Tetragonal Pd8CoCuIn6 from first principles

Pd8CoCuIn6 was derived from Pd4CuIn3 (P4/mmm) by replacing 50% of the Cu by Au in an ordered pattern, then replacing Au by Co.

Method
Structure relaxed by r2SCAN in the program VASP. Also run on that structure: SOGGA (VASP). Relaxed separately: PBEsol (Quantum ESPRESSO) and the machine-learned potential SevenNet-l3i5.

Computing times, on virtual CPUs of a shared Intel Xeon server
Method | k-points | One run
r2SCAN (VASP) | 6×6×6 | not given
PBEsol (Quantum ESPRESSO) | 6×6×6 | 14 min on 16 CPUs
SOGGA (VASP) | 6×6×6 | not given
SevenNet-l3i5 | n/a | 1.2 s on 1 CPU
One run is the wall time to compute the 16-atom cell from scratch, at fixed geometry with those k-points, plus any analysis of its bands, orbitals and charges, which differs between methods.

r2SCAN tends to overstate a metal's moments. SOGGA is a GGA for solids, which keeps the gradient expansion to second order. The density of states is a broadened average over interpolated bands, and can be 20% or more from the value at the Fermi level itself. The spins were started parallel, and another order may lie lower.

Structure
The crystal is tetragonal (I4/mmm). Its primitive cell in fractional coordinates:
a, b, c = 4.579, 4.579, 12.967 Å; α, β, γ = 100.17°, 100.17°, 90°
Co 0 0.5 0
Cu 0.5 0 0
Pd 0.0552 0.0552 0.1104
Pd 0.5552 0.5552 0.1104
Pd 0.4448 0.4448 0.8896
Pd 0.9448 0.9448 0.8896
Pd 0.1832 0.1832 0.3664
Pd 0.6832 0.6832 0.3664
Pd 0.3168 0.3168 0.6336
Pd 0.8168 0.8168 0.6336
In 0.25 0.75 0.4999
In 0.75 0.25 0.5001
In 0.1168 0.6168 0.2336
In 0.6168 0.1168 0.2336
In 0.3832 0.8832 0.7664
In 0.8832 0.3832 0.7664

Properties
Formation energy (eV/atom): r2SCAN gives −0.427, PBEsol gives −0.392, SevenNet-l3i5 gives −0.387
Spin moment per atom (μB): r2SCAN gives 0.13, PBEsol gives 0.11, SOGGA gives 0.11
Volume per atom (Å³): r2SCAN gives 16.46, PBEsol gives 15.99, SevenNet-l3i5 gives 17.06
Density of states within 0.4 eV of E_F (states/eV per atom): r2SCAN gives 0.38, PBEsol gives 0.53, SOGGA gives 0.54

It has no band gap in r2SCAN.

Stability
At 0 K, SevenNet-l3i5 finds almost no stiffness against one strain.